Relaxed structures: SmRu3B2

In SmRu3B2, one Sm atom in 6 was replaced by Ba or La. All runs used one cell of 36 atoms, in which the atoms and the lattice relaxed.

SmRu3B2 (P6/mmm), spin-polarized, relaxed in PBEsol:
{"group": "P6/mmm", "cell": {"a": 5.517, "c": 2.946}, "sites": [["B", "2c", "1/3", "2/3", 0], ["Ru", "3g", 0, 0.5, 0.5], ["Sm", "1a", 0, 0, 0]]}

SmRu3B2 (P6/mmm), spin-polarized, relaxed in HSE06:
{"group": "P6/mmm", "cell": {"a": 5.494, "c": 3.002}, "sites": [["B", "2c", "1/3", "2/3", 0], ["Ru", "3g", 0, 0.5, 0.5], ["Sm", "1a", 0, 0, 0]]}

La substituting for Sm in SmRu3B2 (P6/mmm), 1 in 6, spin-polarized, relaxed in PBEsol:
{"group": "R-3m", "cell": {"a": 9.562, "c": 17.734}, "sites": [["B", "18f", 0, 0.333, 0], ["B", "18g", 0, 0.3333, 0.5], ["La", "3a", 0, 0, 0], ["Ru", "18h", 0.0001, 0.5001, 0.9169], ["Ru", "18h", 0.0029, 0.5015, 0.2495], ["Ru", "18h", 0.0032, 0.5016, 0.417], ["Sm", "3b", 0, 0, 0.5], ["Sm", "6c", 0, 0, 0.1677], ["Sm", "6c", 0, 0, 0.3343]]}

La substituting for Sm in SmRu3B2 (P6/mmm), 1 in 6, spin-polarized, relaxed in r2SCAN:
{"group": "R-3m", "cell": {"a": 9.612, "c": 17.97}, "sites": [["B", "18f", 0, 0.3334, 0], ["B", "18g", 0, 0.3334, 0.5], ["La", "3a", 0, 0, 0], ["Ru", "18h", 0.0001, 0.5, 0.0832], ["Ru", "18h", 0.0018, 0.5009, 0.4171], ["Ru", "18h", 0.0025, 0.5013, 0.2496], ["Sm", "3b", 0, 0, 0.5], ["Sm", "6c", 0, 0, 0.1674], ["Sm", "6c", 0, 0, 0.3335]]}
